Relaxed structures: C4H6Cl10Si4

In C4H6Cl10Si4, every C atom was replaced by Ge, Sn or Pb. Each began in the structure of C4H6Cl10Si4, and the atoms and the lattice relaxed within its symmetry.

Ge4H6Cl10Si4 (P-1), relaxed in rVV10:
{"group": "P-1", "cell": {"a": 6.193, "b": 8.812, "c": 9.952, "alpha": 89.04, "beta": 84.35, "gamma": 85.87}, "sites": [["Cl", "2i", 0.058, 0.919, 0.1553], ["Cl", "2i", 0.1689, 0.6352, 0.8836], ["Cl", "2i", 0.2836, 0.4895, 0.2262], ["Cl", "2i", 0.3885, 0.2076, 0.9585], ["Cl", "2i", 0.4392, 0.9544, 0.7079], ["Ge", "2i", 0.0059, 0.7609, 0.544], ["Ge", "2i", 0.2224, 0.337, 0.6199], ["H", "2i", 0.0994, 0.0883, 0.3958], ["H", "2i", 0.2309, 0.7865, 0.469], ["H", "2i", 0.4497, 0.3703, 0.5516], ["Si", "2i", 0.035, 0.5657, 0.714], ["Si", "2i", 0.2539, 0.1433, 0.7889]]}

Ge4H6Cl10Si4 (P-1), relaxed in r2SCAN+D3(BJ):
{"group": "P-1", "cell": {"a": 6.251, "b": 8.855, "c": 9.982, "alpha": 88.65, "beta": 85.27, "gamma": 85.45}, "sites": [["Cl", "2i", 0.0544, 0.9167, 0.1587], ["Cl", "2i", 0.1654, 0.6348, 0.8773], ["Cl", "2i", 0.2803, 0.4875, 0.2295], ["Cl", "2i", 0.383, 0.2079, 0.9545], ["Cl", "2i", 0.4308, 0.9635, 0.706], ["Ge", "2i", 0.0028, 0.7549, 0.5418], ["Ge", "2i", 0.2144, 0.3399, 0.6225], ["H", "2i", 0.1028, 0.0965, 0.4024], ["H", "2i", 0.2232, 0.7804, 0.472], ["H", "2i", 0.4355, 0.3729, 0.5574], ["Si", "2i", 0.03, 0.5646, 0.7117], ["Si", "2i", 0.248, 0.1466, 0.7872]]}

Sn4H6Cl10Si4 (P-1), relaxed in rVV10:
{"group": "P-1", "cell": {"a": 6.66, "b": 9.466, "c": 9.752, "alpha": 89.68, "beta": 72.8, "gamma": 87.1}, "sites": [["Cl", "2i", 0.0461, 0.6084, 0.1386], ["Cl", "2i", 0.0969, 0.9495, 0.2929], ["Cl", "2i", 0.2044, 0.8859, 0.8864], ["Cl", "2i", 0.2904, 0.2122, 0.0712], ["Cl", "2i", 0.4519, 0.4962, 0.8114], ["H", "2i", 0.0266, 0.6493, 0.4584], ["H", "2i", 0.3223, 0.1786, 0.4141], ["H", "2i", 0.4327, 0.0758, 0.6568], ["Si", "2i", 0.02, 0.1458, 0.2179], ["Si", "2i", 0.2309, 0.4407, 0.7068], ["Sn", "2i", 0.1708, 0.6755, 0.577], ["Sn", "2i", 0.4244, 0.222, 0.5512]]}

Sn4H6Cl10Si4 (P-1), relaxed in r2SCAN+D3(BJ):
{"group": "P-1", "cell": {"a": 6.791, "b": 9.462, "c": 9.786, "alpha": 89.52, "beta": 74.48, "gamma": 86.04}, "sites": [["Cl", "2i", 0.0257, 0.6066, 0.1509], ["Cl", "2i", 0.0702, 0.9528, 0.3016], ["Cl", "2i", 0.2075, 0.883, 0.8907], ["Cl", "2i", 0.2613, 0.2128, 0.0927], ["Cl", "2i", 0.4489, 0.4895, 0.8219], ["H", "2i", 0.0441, 0.6489, 0.4621], ["H", "2i", 0.3184, 0.1885, 0.4203], ["H", "2i", 0.4486, 0.083, 0.6516], ["Si", "2i", 0.0022, 0.8533, 0.7757], ["Si", "2i", 0.244, 0.442, 0.7079], ["Sn", "2i", 0.1863, 0.6746, 0.5788], ["Sn", "2i", 0.4294, 0.229, 0.5509]]}

Pb4H6Cl10Si4 (P-1), relaxed in rVV10:
{"group": "P-1", "cell": {"a": 6.748, "b": 9.526, "c": 9.713, "alpha": 89.39, "beta": 75.55, "gamma": 87.32}, "sites": [["Cl", "2i", 0.0482, 0.6012, 0.1394], ["Cl", "2i", 0.0805, 0.9439, 0.2924], ["Cl", "2i", 0.2046, 0.8819, 0.8963], ["Cl", "2i", 0.2754, 0.2126, 0.088], ["Cl", "2i", 0.4436, 0.4883, 0.8236], ["H", "2i", 0.0003, 0.3569, 0.5357], ["H", "2i", 0.3277, 0.1633, 0.4071], ["H", "2i", 0.4399, 0.0545, 0.6604], ["Pb", "2i", 0.1933, 0.6869, 0.5563], ["Pb", "2i", 0.381, 0.2126, 0.5723], ["Si", "2i", 0.0071, 0.1468, 0.2231], ["Si", "2i", 0.219, 0.451, 0.7136]]}
